Relaxed structures: EuZn11

In EuZn11, one Zn atom in 22 (site 1 of 3) was replaced by Li, Ni or Au. All runs used one cell of 24 atoms, in which the atoms and the lattice relaxed.

EuZn11 (I41/amd), spin-polarized, relaxed in r2SCAN:
{"group": "I4_1/amd", "origin": 2, "cell": {"a": 10.519, "c": 6.77}, "sites": [["Eu", "4a", 0, 0.25, 0.875], ["Zn", "4b", 0, 0.25, 0.375], ["Zn", "8d", 0, 0, 0.5], ["Zn", "32i", 0.1221, 0.0439, 0.1796]]}

Li substituting for Zn (site 1 of 3) in EuZn11 (I41/amd), 1 in 22, spin-polarized, relaxed in PBEsol:
{"group": "I-4m2", "cell": {"a": 10.487, "c": 6.692}, "sites": [["Eu", "2a", 0, 0, 0], ["Eu", "2d", 0, 0.5, 0.75], ["Li", "2b", 0, 0, 0.5], ["Zn", "2c", 0, 0.5, 0.25], ["Zn", "8i", 0, 0.2484, 0.3756], ["Zn", "16j", 0.1214, 0.2948, 0.0546], ["Zn", "16j", 0.1215, 0.2063, 0.6962]]}

Li substituting for Zn (site 1 of 3) in EuZn11 (I41/amd), 1 in 22, spin-polarized, relaxed in r2SCAN:
{"group": "I-4m2", "cell": {"a": 10.574, "c": 6.731}, "sites": [["Eu", "2a", 0, 0, 0], ["Eu", "2d", 0, 0.5, 0.75], ["Li", "2b", 0, 0, 0.5], ["Zn", "2c", 0, 0.5, 0.25], ["Zn", "8i", 0, 0.2488, 0.3758], ["Zn", "16j", 0.1219, 0.2943, 0.0561], ["Zn", "16j", 0.1221, 0.207, 0.6948]]}

Ni substituting for Zn (site 1 of 3) in EuZn11 (I41/amd), 1 in 22, spin-polarized, relaxed in PBEsol:
{"group": "I-4m2", "cell": {"a": 10.41, "c": 6.671}, "sites": [["Eu", "2a", 0, 0, 0], ["Eu", "2d", 0, 0.5, 0.75], ["Ni", "2b", 0, 0, 0.5], ["Zn", "2c", 0, 0.5, 0.25], ["Zn", "8i", 0, 0.2407, 0.3746], ["Zn", "16j", 0.1206, 0.2041, 0.6958], ["Zn", "16j", 0.1217, 0.2959, 0.0546]]}

Ni substituting for Zn (site 1 of 3) in EuZn11 (I41/amd), 1 in 22, spin-polarized, relaxed in r2SCAN:
{"group": "I-4m2", "cell": {"a": 10.486, "c": 6.717}, "sites": [["Eu", "2a", 0, 0, 0], ["Eu", "2d", 0, 0.5, 0.75], ["Ni", "2b", 0, 0, 0.5], ["Zn", "2c", 0, 0.5, 0.25], ["Zn", "8i", 0, 0.2407, 0.3747], ["Zn", "16j", 0.121, 0.2043, 0.6942], ["Zn", "16j", 0.1221, 0.2955, 0.056]]}

Au substituting for Zn (site 1 of 3) in EuZn11 (I41/amd), 1 in 22, spin-polarized, relaxed in PBEsol:
{"group": "I-4m2", "cell": {"a": 10.485, "c": 6.711}, "sites": [["Au", "2b", 0, 0, 0.5], ["Eu", "2a", 0, 0, 0], ["Eu", "2d", 0, 0.5, 0.75], ["Zn", "2c", 0, 0.5, 0.25], ["Zn", "8i", 0, 0.2515, 0.376], ["Zn", "16j", 0.1211, 0.2938, 0.0539], ["Zn", "16j", 0.1222, 0.2064, 0.6966]]}

Au substituting for Zn (site 1 of 3) in EuZn11 (I41/amd), 1 in 22, spin-polarized, relaxed in r2SCAN:
{"group": "I-4m2", "cell": {"a": 10.569, "c": 6.748}, "sites": [["Au", "2b", 0, 0, 0.5], ["Eu", "2a", 0, 0, 0], ["Eu", "2d", 0, 0.5, 0.75], ["Zn", "2c", 0, 0.5, 0.25], ["Zn", "8i", 0, 0.2515, 0.3762], ["Zn", "16j", 0.1215, 0.2934, 0.0554], ["Zn", "16j", 0.1228, 0.2068, 0.695]]}
